Crystal record: BiGaO3 (Imma)

This crystal was modelled from LaGaO3 (Pm-3m) by replacing La by Bi, then relaxing it anew from a structure of space group Imma.

Structure relaxed by PBEsol in the program VASP. Also run on that structure: the hybrid HSE06@PBE (GPAW) and TASK (GPAW). Relaxed separately: the machine-learned potential SevenNet-l3i5.

Computing times, on virtual CPUs of a shared server
Method | k-points | One run
PBEsol (VASP) | 6×6×6 | not given
TASK (GPAW) | 6×6×6 | 3.7 min on 4 CPUs
HSE06@PBE (GPAW) | 3×3×3 | 2.7 min on 2 CPUs
SevenNet-l3i5 | n/a | under 1 s on 1 CPU
One run is the wall time to compute the 10-atom cell from scratch, at fixed geometry with those k-points, plus any analysis of its bands, orbitals and charges, which differs between methods.

A machine-learned potential finds that this structure, once disturbed, distorts and gains at least 22 meV per atom. Spin-orbit coupling is left out of the properties listed below, though the crystal holds Bi.

data_BiGaO3
_symmetry_space_group_name_H-M 'Imma'
_symmetry_Int_Tables_number 74
_cell_length_a 5.442
_cell_length_b 7.744
_cell_length_c 5.532
_cell_angle_alpha 90
_cell_angle_beta 90
_cell_angle_gamma 90
loop_
_atom_site_label
_atom_site_fract_x
_atom_site_fract_y
_atom_site_fract_z
O1 0.25 0.0541 0.75
O2 0 0.25 0.4129
Ga1 0 0 0.5
Bi1 0 0.75 0.0219

Ga has 6 O at 1.98 to 2.00 Å; Bi has 5 O at 2.40 to 2.41 Å.

At 0 K, SevenNet-l3i5 finds it unstable, with imaginary vibration at the zone centre (down to 98i cm⁻¹). In PBEsol another structure, of space group R3c, lies 34 meV/atom lower.

Property | Method and value
Band gap (eV) | PBEsol gives 1.23, HSE06@PBE gives 2.43, TASK gives 2.38
Formation energy (eV/atom) | PBEsol gives −1.578, SevenNet-l3i5 gives −1.459
Volume per atom (Å³) | PBEsol gives 11.66, SevenNet-l3i5 gives 12.09
Bulk modulus (GPa) | SevenNet-l3i5 gives 149
Harmonic-mean electron mass (m_e) | PBEsol gives 0.282
Harmonic-mean hole mass (m_e) | PBEsol gives 1.17

In PBEsol the gap is indirect; the valence edge is mainly O p; the conduction edge is mainly Bi p.